Orthorhombic Cs2Y2Hg2SeS5 from first principles

This crystal was built from CsYHgSe3 (Cmcm) by replacing 83.3% of the Se by S in an ordered pattern.

r2SCAN: meta-GGA DFT (VASP), gave the structure
PBE0@PBE: hybrid DFT (GPAW), at the r2SCAN geometry
PBEsol: plane-wave DFT (VASP), relaxed for itself

Computing times, on virtual CPUs of a shared AMD EPYC server
Method | k-points | One run
r2SCAN (VASP) | 7×7×3 | not given
r2SCAN (GPAW) | 7×7×3 | 9.4 min on 8 CPUs
PBEsol (VASP) | 7×7×3 | not given
MS2 (GPAW) | 7×7×3 | 13 min on 8 CPUs
PBE0@PBE (GPAW) | 4×4×2 | 9 min on 6 CPUs
One run is the wall time to compute the 12-atom cell from scratch, at fixed geometry with those k-points, plus any analysis of its bands, orbitals and charges, which differs between methods.

Spin-orbit coupling is left out of the properties listed below, though the crystal holds Hg. The formation energy's elemental references include the S8 molecule.

The crystal is orthorhombic (Amm2). Its primitive cell in extended XYZ format, in Å:
12
Lattice="1.0657 -4.0173 0 -7.1067 -4.0352 0 0 0 -10.8455" pbc="T T T"
Se -6.198 -3.794 -2.711
S 0.238 -4.237 -8.134
S -4.859 -5.589 -10.414
S -4.859 -5.589 -5.854
S -1.266 -2.486 -4.977
S -1.266 -2.486 -0.446
Y 1.005 -4.033 -5.481
Y 1.005 -4.033 -10.788
Cs -2.85 -5.056 -2.711
Cs -3.068 -2.964 -8.134
Hg -0.25 -2.216 -2.711
Hg -5.708 -5.814 -8.134

Property | Method and value
Band gap (eV) | r2SCAN gives 2.26, PBE0@PBE gives 3.48, PBEsol gives 1.79
Formation energy (eV/atom) | r2SCAN gives −1.506, PBEsol gives −1.326
Volume per atom (Å³) | r2SCAN gives 29.69, PBEsol gives 28.36
Harmonic-mean electron mass (m_e) | r2SCAN gives 0.340, PBEsol gives 0.283

In r2SCAN the gap is direct; the valence edge is mainly S p and Se p; the conduction edge is mainly Hg s and S p.

At 0 K, the machine-learned potential MACE-MPA-0 finds no imaginary vibration in a supercell of 24 atoms. Its r2SCAN energy of mixing from CsYHgSe3 and CsYHgS3 in the Cmcm structure is +5 meV/atom.